Monoclinic AlIn4NAs3Sb from first principles

This crystal was derived from Al5NAs3Sb (Cm; itself made from AlAs by substitution) by replacing 80% of the Al by In in an ordered pattern.

VASP relaxed the cell in r2SCAN, with PBE PAW potentials (N, Al, As, In_d, Sb), a 520 eV cutoff, Gaussian smearing of 0.1 eV. A copy was also relaxed with PBEsol (GPAW) and the machine-learned potential PET-OMAD-S.

Computing times, on virtual CPUs of a shared Intel Xeon server
Method | k-points | One run
r2SCAN (VASP) | 8×6×8 | not given
r2SCAN (GPAW) | 8×6×8 | 44 min on 8 CPUs
PBEsol (GPAW) | 8×6×8 | 12 min on 8 CPUs
HSE06 (VASP) | 4×3×4 | not given
PET-OMAD-S | n/a | under 1 s on 1 CPU
One run is the wall time to compute the 10-atom cell from scratch, at fixed geometry with those k-points, plus any analysis of its bands, orbitals and charges, which differs between methods.

A machine-learned potential finds that this structure, once disturbed, distorts and gains at least 55 meV per atom.

The crystal is monoclinic (Cm). Its primitive cell in extended XYZ format, in Å:
10
Lattice="0 4.051 0 -1.5889 0 5.5905 11.0304 -2.0255 0.0857" pbc="T T T"
N 7.735 2.026 3.522
In 9.135 2.026 5.241
In 5.755 2.026 4.556
In 1.392 2.026 3.293
In 4.161 0 1.062
Al 7.931 0 2.71
As 3.904 2.026 2.656
As 6.745 0 0.523
As 0.74 0 4.779
Sb 10.341 0 1.523

Al has 1 As at 2.49, 2 N at 2.19 and 1 Sb at 2.69 Å.

At 0 K, PET-OMAD-S finds no imaginary vibration in a supercell of 80 atoms.

Property | Method and value
Formation energy (eV/atom) | r2SCAN gives −0.223, PBEsol gives −0.082, PET-OMAD-S gives −0.086
Volume per atom (Å³) | r2SCAN gives 25.04, PBEsol gives 24.61, PET-OMAD-S gives 24.65
Bulk modulus (GPa) | PET-OMAD-S gives 60

It has no band gap in r2SCAN.